Relaxed structures: Nb2C

In Nb2C, one C atom in 8 was replaced by N or P. All runs used one cell of 24 atoms, in which the atoms and the lattice relaxed.

N substituting for C in Nb2C (Pnma), 1 in 8, relaxed in r2SCAN (VASP):
24
Lattice="-0.0013 3.0869 4.9635 -0.0013 -3.0869 4.9635 10.9531 0 -0.0028" pbc="T T T"
Nb 10.454 -0.773 1.256
Nb 7.696 0.772 1.322
C 1.365 -0.777 2.434
C 9.593 0.772 2.522
Nb 5.975 -2.315 3.735
Nb 3.243 -0.759 3.651
Nb 0.501 0.772 3.707
Nb 5.976 0.772 3.735
Nb 8.72 -0.77 3.796
Nb 8.72 2.313 3.796
C 4.113 -2.315 4.909
N 4.12 0.772 4.913
C 6.833 -0.771 5.01
C 6.833 2.315 5.01
Nb 2.23 -2.315 6.128
Nb 2.244 0.772 6.124
Nb 4.969 -0.773 6.185
Nb 10.453 -0.771 6.22
Nb 4.969 2.316 6.185
Nb 7.703 0.772 6.279
C 1.364 -0.766 7.398
C 9.59 0.772 7.492
Nb 3.241 -0.785 8.615
Nb 0.504 0.772 8.667

N substituting for C in Nb2C (Pnma), 1 in 8, relaxed in PBEsol (VASP):
24
Lattice="-0.0005 3.0658 4.9341 -0.0005 -3.0658 4.9341 10.8548 0 -0.0011" pbc="T T T"
Nb 10.366 -0.767 1.253
Nb 7.629 0.766 1.315
C 1.359 -0.771 2.423
C 9.501 0.766 2.506
Nb 3.212 -0.754 3.633
Nb 5.918 -2.299 3.717
Nb 0.491 0.766 3.682
Nb 5.917 0.766 3.719
Nb 8.639 -0.765 3.774
Nb 8.639 2.298 3.774
C 4.072 -2.299 4.883
N 4.077 0.766 4.886
C 6.779 -0.767 4.979
C 6.779 2.299 4.979
Nb 2.213 -2.299 6.094
Nb 4.929 -0.766 6.144
Nb 2.229 0.766 6.091
Nb 4.929 2.299 6.144
Nb 10.366 -0.766 6.187
Nb 7.639 0.766 6.241
C 1.358 -0.762 7.357
C 9.5 0.766 7.447
Nb 3.211 -0.779 8.567
Nb 0.495 0.766 8.614

P substituting for C in Nb2C (Pnma), 1 in 8, relaxed in r2SCAN (VASP):
24
Lattice="-0.0053 3.1334 4.999 -0.0053 -3.1334 4.999 11.0984 0 -0.0116" pbc="T T T"
Nb 10.565 -0.781 1.269
Nb 5.115 -0.707 1.27
Nb 7.852 0.783 1.308
C 1.331 -0.756 2.45
C 9.722 0.783 2.557
Nb 3.243 -0.911 3.581
Nb 0.488 0.783 3.724
Nb 6.171 0.783 3.734
Nb 6.084 -2.35 3.782
Nb 8.853 -0.79 3.821
Nb 8.853 2.357 3.821
P 4.102 0.783 4.926
C 4.188 -2.35 4.959
C 6.962 -0.785 5.046
C 6.962 2.352 5.046
Nb 2.233 -2.35 6.155
Nb 2.113 0.783 6.221
Nb 5.109 -0.86 6.27
Nb 10.559 -0.786 6.268
Nb 7.821 0.783 6.327
C 1.325 -0.811 7.449
C 9.705 0.783 7.538
Nb 3.237 -0.655 8.58
Nb 0.467 0.783 8.737

P substituting for C in Nb2C (Pnma), 1 in 8, relaxed in PBEsol (VASP):
24
Lattice="-0.0043 3.114 4.9681 -0.0043 -3.114 4.9681 10.9935 0 -0.0094" pbc="T T T"
Nb 10.471 -0.775 1.265
Nb 5.077 -0.698 1.265
Nb 7.785 0.779 1.296
C 1.321 -0.752 2.44
C 9.626 0.779 2.538
Nb 3.208 -0.906 3.563
Nb 0.478 0.779 3.701
Nb 6.114 0.779 3.711
Nb 6.02 -2.336 3.764
Nb 8.765 -0.784 3.792
Nb 8.765 2.342 3.792
C 4.142 -2.336 4.933
P 4.066 0.779 4.903
C 6.902 -0.78 5.012
C 6.902 2.337 5.012
Nb 2.22 -2.336 6.124
Nb 5.072 -0.859 6.233
Nb 10.466 -0.782 6.233
Nb 2.088 0.779 6.185
Nb 7.752 0.779 6.283
C 1.316 -0.805 7.408
C 9.609 0.779 7.488
Nb 3.203 -0.651 8.531
Nb 0.455 0.779 8.681
